Relaxed structures: Y2ScAlN4

One point defect at a time was put into Y2ScAlN4: Sc vacancy; Y-on-Sc antisite; Al-on-Sc antisite. The perfect cell has 32 atoms. Its lattice was held, and the atoms relaxed.

A neutral Sc vacancy in Y2ScAlN4 (R-3m), 32-atom cell, spin-polarized, relaxed in LDA:
{"group": "R-3m", "cell": {"a": 6.45, "c": 31.238}, "sites": [["Al", "3b", 0, 0, 0.5], ["Al", "9d", 0, 0.5, 0.5], ["N", "6c", 0, 0, 0.1311], ["N", "6c", 0, 0, 0.3732], ["N", "18h", 0.0032, 0.5016, 0.1323], ["N", "18h", 0.0223, 0.5111, 0.3762], ["Sc", "9e", 0, 0.5, 0], ["Y", "6c", 0, 0, 0.2451], ["Y", "18h", 0.0039, 0.5019, 0.7506]]}

A neutral Y-on-Sc antisite in Y2ScAlN4 (R-3m), 32-atom cell, relaxed in LDA:
{"group": "R-3m", "cell": {"a": 6.45, "c": 31.238}, "sites": [["Al", "3b", 0, 0, 0.5], ["Al", "9d", 0, 0.5, 0.5], ["N", "6c", 0, 0, 0.1316], ["N", "6c", 0, 0, 0.3738], ["N", "18h", 0.001, 0.5005, 0.132], ["N", "18h", 0.008, 0.504, 0.3751], ["Sc", "9e", 0, 0.5, 0], ["Y", "3a", 0, 0, 0], ["Y", "6c", 0, 0, 0.246], ["Y", "18h", 0.0015, 0.5007, 0.2463]]}

A neutral Al-on-Sc antisite in Y2ScAlN4 (R-3m), 32-atom cell, relaxed in LDA:
{"group": "R-3m", "cell": {"a": 6.45, "c": 31.238}, "sites": [["Al", "3a", 0, 0, 0], ["Al", "3b", 0, 0, 0.5], ["Al", "9d", 0, 0.5, 0.5], ["N", "6c", 0, 0, 0.1314], ["N", "6c", 0, 0, 0.3737], ["N", "18h", 0.0009, 0.5004, 0.8688], ["N", "18h", 0.0054, 0.5027, 0.6273], ["Sc", "9e", 0, 0.5, 0], ["Y", "6c", 0, 0, 0.248], ["Y", "18h", 0.0011, 0.5005, 0.7525]]}
